Relaxed structures: LaCuO2

In LaCuO2, a fraction x of the La atoms was replaced by In. Every composition used one cell of 16 atoms with 4 of these sites, and the atoms and the lattice relaxed.

LaCuO2 (R-3m), relaxed in r2SCAN (VASP):
{"group": "R-3m", "cell": {"a": 3.844, "c": 16.951}, "sites": [["Cu", "3b", 0, 0, 0.5], ["La", "3a", 0, 0, 0], ["O", "6c", 0, 0, 0.3936]]}

La3InCu4O8 (R-3m), relaxed in PBEsol (VASP):
{"group": "R-3m", "cell": {"a": 7.422, "c": 16.851}, "sites": [["Cu", "3b", 0, 0, 0.5], ["Cu", "9d", 0, 0.5, 0.5], ["In", "3a", 0, 0, 0], ["La", "9e", 0, 0.5, 0], ["O", "6c", 0, 0, 0.3933], ["O", "18h", 0.023, 0.5115, 0.6063]]}

LaInCu2O4 (P2/m), relaxed in r2SCAN (VASP):
{"group": "P2/m", "cell": {"a": 6.088, "b": 3.594, "c": 6.207, "beta": 110.45}, "sites": [["Cu", "1e", 0.5, 0.5, 0], ["Cu", "1g", 0.5, 0, 0.5], ["In", "1a", 0, 0, 0], ["La", "1f", 0, 0.5, 0.5], ["O", "2m", 0.183, 0, 0.3696], ["O", "2n", 0.1835, 0.5, 0.9211]]}

LaInCu2O4 (P2/m), relaxed in PBEsol (VASP):
{"group": "P2/m", "cell": {"a": 6.049, "b": 3.59, "c": 6.176, "beta": 110.33}, "sites": [["Cu", "1e", 0.5, 0.5, 0], ["Cu", "1g", 0.5, 0, 0.5], ["In", "1a", 0, 0, 0], ["La", "1f", 0, 0.5, 0.5], ["O", "2m", 0.1829, 0, 0.3717], ["O", "2n", 0.1834, 0.5, 0.9199]]}

LaIn3Cu4O8 (R-3m), relaxed in PBEsol (VASP):
{"group": "R-3m", "cell": {"a": 6.875, "c": 17.199}, "sites": [["Cu", "3a", 0, 0, 0], ["Cu", "9e", 0, 0.5, 0], ["In", "9d", 0, 0.5, 0.5], ["La", "3b", 0, 0, 0.5], ["O", "6c", 0, 0, 0.1056], ["O", "18h", 0.0251, 0.5125, 0.895]]}
